Monoclinic HfZrSn2S8 from first principles

This crystal was modelled from ZrTiS4 (C2/m) by replacing Ti by Sn, then making a 2 + 2 superlattice of Zr and Hf (100) planes ({0001} on the underlying hexagonal axes).

VASP relaxed the cell in r2SCAN+D3(BJ), with PBE PAW potentials (S, Zr_sv, Sn_d, Hf_pv), a 450 eV cutoff, Gaussian smearing of 0.1 eV. That geometry also served for the hybrid HSE06+D3(BJ) (VASP). A copy was also relaxed with rev-vdW-DF2 (VASP).

Computing times, on virtual CPUs of a shared Intel Xeon server
Method | k-points | One run
r2SCAN+D3(BJ) (VASP) | 6×4×1 | 3.4 min on 8 CPUs
rev-vdW-DF2 (VASP) | 6×4×1 | 3.4 min on 6 CPUs
HSE06+D3(BJ) (VASP) | 4×2×1 | 11 min on 16 CPUs
One run is the wall time to compute the 24-atom cell from scratch, at fixed geometry with those k-points, plus any analysis of its bands, orbitals and charges, which differs between methods.

The formation energy's elemental references include the S8 molecule. Optical values are for the mean permittivity over polarisations, from direct transitions, broadened by 0.1 eV or more, and lack excitons, local fields and phonons. They have a k-mesh of their own (8×6×2), which can leave them a few per cent off. For HSE06+D3(BJ) they come from the transitions of r2SCAN+D3(BJ), all moved by the difference between the direct gaps, which can jump by a few tenths of an eV where that gap changes its k-point or its bands. The onset of absorption is not the band gap. In tests on known crystals, it was typically 23% too low in PBEsol and 8% too low in r2SCAN, but 9% too high with the hybrid HSE06. In tests on transparent crystals, the index at 589 nm was typically 11% too high in PBEsol and 6% too high in r2SCAN, and 3 or 4% off with the hybrid HSE06.

Property | r2SCAN+D3(BJ) | HSE06+D3(BJ) | rev-vdW-DF2
Band gap (eV) | 0.37 | 0.88 | 0.00
Formation energy (eV/atom) | −1.166 | n/a | −1.050
Volume per atom (Å³) | 22.94 | n/a | 22.77
Onset of strong absorption (10 per μm), in eV | 2.05 | 2.35 | n/a
Reflectance at 589 nm (%) | 29.2 | 28.1 | 33.6

In r2SCAN+D3(BJ) the valence edge is mainly S p; the conduction edge is mainly Sn s, S p and Zr d.

Monoclinic, P21/m (No. 11), with a = 6.383 Å, b = 3.644 Å, c = 23.674 Å, β = 91.1°
S 2e (0.082, 3/4, 0.5638), 2e (0.084, 3/4, 0.0633), 2e (0.581, 1/4, 0.3139), 2e (0.414, 3/4, 0.1868), 2e (0.586, 1/4, 0.5641), 2e (0.583, 1/4, 0.0634), 2e (0.916, 1/4, 0.1868), 2e (0.085, 3/4, 0.3143)
Sn 2e (0.251, 1/4, 0.6249), 2e (0.249, 1/4, 0.1250)
Hf 2e (0.249, 1/4, 0.3751)
Zr 2e (0.251, 1/4, 0.8749)